Relaxed structures: NaCeS2

In NaCeS2, a fraction x of the Na atoms was replaced by Li. Every composition used one cell of 12 atoms with 3 of these sites, and the atoms and the lattice relaxed.

Na2LiCe3S6 (C2/m), spin-polarized, relaxed in r2SCAN:
{"group": "C2/m", "cell": {"a": 7.193, "b": 12.457, "c": 6.909, "beta": 110.3}, "sites": [["Ce", "2d", 0, 0.5, 0.5], ["Ce", "4h", 0, 0.1669, 0.5], ["Li", "2a", 0, 0, 0], ["Na", "4g", 0, 0.3335, 0], ["S", "4i", 0.2427, 0, 0.7411], ["S", "8j", 0.2492, 0.3354, 0.7411]]}

Na2LiCe3S6 (C2/m), spin-polarized, relaxed in HSE06:
{"group": "C2/m", "cell": {"a": 7.191, "b": 12.455, "c": 6.919, "beta": 110.26}, "sites": [["Ce", "2d", 0, 0.5, 0.5], ["Ce", "4h", 0, 0.1668, 0.5], ["Li", "2a", 0, 0, 0], ["Na", "4g", 0, 0.3335, 0], ["S", "4i", 0.2421, 0, 0.7398], ["S", "8j", 0.2488, 0.3355, 0.7397]]}

NaLi2Ce3S6 (C2/m), spin-polarized, relaxed in HSE06:
{"group": "C2/m", "cell": {"a": 7.151, "b": 12.386, "c": 6.768, "beta": 110.63}, "sites": [["Ce", "2c", 0, 0, 0.5], ["Ce", "4h", 0, 0.3336, 0.5], ["Li", "4g", 0, 0.1679, 0], ["Na", "2b", 0, 0.5, 0], ["S", "4i", 0.2461, 0, 0.2528], ["S", "8j", 0.2467, 0.1691, 0.7474]]}

LiCeS2 (R-3m), spin-polarized, relaxed in PBEsol:
{"group": "R-3m", "cell": {"a": 3.996, "c": 18.161}, "sites": [["Ce", "3b", 0, 0, 0.5], ["Li", "3a", 0, 0, 0], ["S", "6c", 0, 0, 0.253]]}

LiCeS2 (R-3m), spin-polarized, relaxed in r2SCAN:
{"group": "R-3m", "cell": {"a": 4.103, "c": 18.598}, "sites": [["Ce", "3b", 0, 0, 0.5], ["Li", "3a", 0, 0, 0], ["S", "6c", 0, 0, 0.2519]]}

LiCeS2 (started in R-3m), spin-polarized, relaxed in HSE06:
{"group": "C2/m", "cell": {"a": 7.101, "b": 4.1, "c": 6.615, "beta": 110.96}, "sites": [["Ce", "2d", 0, 0.5, 0.5], ["Li", "2a", 0, 0, 0], ["S", "4i", 0.2482, 0.5, 0.2444]]}
